Crystal record: LiSr2InSb2 (Pmn21)

The starting structure is that of LiSrSb (Pnma), with half of the Li replaced by In in one ordered arrangement.

How was it computed?
We optimised the atoms and lattice with plane-wave PBE in VASP, keeping the symmetry. For comparison we relaxed it with the machine-learned potential PET-MAD-S 1.6.

Computing times, on virtual CPUs of a shared server
Method | k-points | One run
PBE (VASP) | 7×4×4 | 4.1 min on 6 CPUs
PET-MAD-S 1.6 | n/a | under 1 s on 1 CPU
One run is the wall time to compute the 12-atom cell from scratch, at fixed geometry with those k-points, plus any analysis of its bands, orbitals and charges, which differs between methods.

The density of states is a broadened average over interpolated bands, and can be 20% or more from the value at the Fermi level itself. The orbitals' densities at the program's own Fermi level add up to more than the PBE density of states. Two such values in three are over 10% too low, and some by half. The k-mesh alone can make changes of about 3% in the density of states, so its trend here is hardly resolved.

What does the calculation predict?
Method | Formation energy (eV/atom) | Volume per atom (Å³) | Bulk modulus (GPa) | Density of states within 0.4 eV of E_F (states/eV per atom)
PBE | −0.736 | 31.01 | n/a | 0.31
PET-MAD-S 1.6 | −0.885 | 30.93 | 31 | n/a

It has no band gap in PBE.

What is known of its stability?
At 0 K, PET-MAD-S 1.6 finds no imaginary vibration in a supercell of 48 atoms.

Where are the atoms?
The crystal is orthorhombic, Pmn21 (No. 31), with a = 4.689 Å, b = 7.847 Å, c = 10.113 Å. Its sites are Li 2a (0, 0.862, 0.0362); Sr 2a (0, 0.784, 0.6854), 2a (0, 0.280, 0.8257); In 2a (0, 0.411, 0.4288); Sb 2a (0, 0.019, 0.3993), 2a (0, 0.519, 0.1246).